HfCoNiSi2 (P4/nmm)

The starting structure is that of HfNi2Si2 (I4/mmm), with 1/2 of the Ni replaced by Co in one ordered arrangement.

We optimised the atoms and lattice with plane-wave r2SCAN in VASP, keeping the symmetry. For comparison we relaxed it with PBEsol (VASP) and the machine-learned potential PET-OMat-S.

Computing times, on virtual CPUs of a shared Intel Xeon server
Method | k-points | One run
r2SCAN (VASP) | 9×9×4 | not given
r2SCAN (GPAW) | 9×9×4 | 3.5 min on 8 CPUs
PBEsol (VASP) | 9×9×4 | not given
r2SCAN+rVV10 (VASP) | 9×9×4 | not given
PET-OMat-S | n/a | under 1 s on 1 CPU
One run is the wall time to compute the 10-atom cell from scratch, at fixed geometry with those k-points, plus any analysis of its bands, orbitals and charges, which differs between methods.

The properties listed below are for a state with no moment on Co or Ni. The density of states is a broadened average over interpolated bands, and can be 20% or more from the value at the Fermi level itself.

Tetragonal, P4/nmm (No. 129, origin choice 1), with a = 3.708 Å, c = 9.578 Å
Si 2c (1/2, 0, 0.128), 2c (1/2, 0, 0.369)
Co 2a (0, 0, 0)
Ni 2b (0, 0, 1/2)
Hf 2c (0, 1/2, 0.245)

Property | r2SCAN | PBEsol | PET-OMat-S
Formation energy (eV/atom) | −0.747 | −0.838 | −0.754
Volume per atom (Å³) | 13.17 | 13.09 | 13.45
Bulk modulus (GPa) | n/a | n/a | 180
Density of states at E_F (states/eV per atom) | 0.47 | 0.53 | n/a

It has no band gap in r2SCAN, and the states at the Fermi level are mainly Ni d and Co d.

At 0 K, PET-OMat-S finds no imaginary vibration in a supercell of 40 atoms.